Trigonal Re2SnS6 from first principles

Re2SnS6 was modelled from Mo2SnS6 (P3m1; itself made from MoS2 by substitution) by replacing Mo by Re.

The geometry is from r2SCAN+D3(BJ) (VASP, 450 eV cutoff) under symmetry constraints.

Computing times, on virtual CPUs of a shared Intel Xeon server
Method | k-points | One run
r2SCAN+D3(BJ) (VASP) | 10×10×2 | not given
r2SCAN+D3(BJ) (GPAW) | 10×10×2 | 11 min on 8 CPUs
TASK (VASP) | 10×10×2 | not given
r2SCAN (GPAW) | 10×10×2 | 4.8 min on 6 CPUs
One run is the wall time to compute the 9-atom cell from scratch, at fixed geometry with those k-points, plus any analysis of its bands, orbitals and charges, which differs between methods.

A machine-learned potential finds that this structure, once disturbed, distorts and gains at least 19 meV per atom. The formation energy's elemental references include the S8 molecule. The density of states is a broadened average over interpolated bands, and can be 20% or more from the value at the Fermi level itself.

Trigonal, P3m1 (No. 156), with a = 3.375 Å, c = 17.770 Å
S 1a (0, 0, 0.5736), 1a (0, 0, 0.7572), 1c (2/3, 1/3, 0.9263), 1c (2/3, 1/3, 0.0854), 1b (1/3, 2/3, 0.2499), 1b (1/3, 2/3, 0.4090)
Re 1a (0, 0, 0.0059), 1c (2/3, 1/3, 0.3294)
Sn 1b (1/3, 2/3, 0.6654)

Property | r2SCAN+D3(BJ)
Formation energy (eV/atom) | −0.308
Volume per atom (Å³) | 19.47
Density of states at E_F (states/eV per atom) | 0.43

It has no band gap in r2SCAN+D3(BJ), and the states at the Fermi level are mainly Re d.